Computed properties of LaYAu2Ge2 (Imm2)

LaYAu2Ge2 was derived from LaAuGe (P63/mmc) by replacing 50% of the La by Y in an ordered pattern.

We optimised the atoms and lattice with plane-wave r2SCAN in our DFT code, keeping the symmetry. We then ran the hybrid HSE06 (our DFT code) on the result. For comparison we relaxed it with PBEsol (our DFT code) and the machine-learned potential PET-OMAD-S.

Computing times, on virtual CPUs of a shared AMD EPYC server
Method | k-points | One run
r2SCAN (our DFT code) | 8×8×8 | 4.2 min on 2 CPUs
r2SCAN (GPAW) | 8×8×8 | not given
PBEsol (our DFT code) | 8×8×8 | 2.4 min on 2 CPUs
r2SCAN+SOC (our DFT code) | 8×8×8 | 6 min on 8 CPUs
HSE06 (our DFT code) | 8×8×8 | 3.4 min on 16 CPUs
HSE12s (our DFT code) | 8×8×8 | 5.5 min on 16 CPUs
PET-OMAD-S | n/a | under 1 s on 1 CPU
One run is the wall time to compute the 12-atom cell from scratch, at fixed geometry with those k-points, plus any analysis of its bands, orbitals and charges, which differs between methods.

A machine-learned potential finds that this structure, once disturbed, distorts and gains at least 22 meV per atom. HSE06 tends to make a metal's bands too wide and its moments too large, so a GGA is often nearer to measurement. The density of states is a broadened average over interpolated bands, and can be 20% or more from the value at the Fermi level itself.

data_LaYAu2Ge2
_symmetry_space_group_name_H-M 'Imm2'
_symmetry_Int_Tables_number 44
_cell_length_a 4.409
_cell_length_b 16.105
_cell_length_c 7.679
_cell_angle_alpha 90
_cell_angle_beta 90
_cell_angle_gamma 90
loop_
_atom_site_label
_atom_site_fract_x
_atom_site_fract_y
_atom_site_fract_z
Ge1 0 0.2567 0.6641
Ge2 0 0 0.3304
Ge3 0 0.5 0.3357
Y1 0 0.1235 0.0059
La1 0 0.3738 0.9978
Au1 0.5 0 0.1623
Au2 0 0 0.6711
Au3 0 0.2536 0.3324

At 0 K, PET-OMAD-S finds it unstable, with imaginary vibration at the zone centre (down to 68i cm⁻¹).

Formation energy (eV/atom): r2SCAN gives −0.927, PBEsol gives −0.868, PET-OMAD-S gives −0.890
Volume per atom (Å³): r2SCAN gives 22.72, PBEsol gives 21.98, PET-OMAD-S gives 21.95
Density of states within 0.4 eV of E_F (states/eV per atom): r2SCAN gives 0.40, HSE06 gives 0.34, PBEsol gives 0.47

It has no band gap in r2SCAN. It has none in HSE06 or HSE12s either.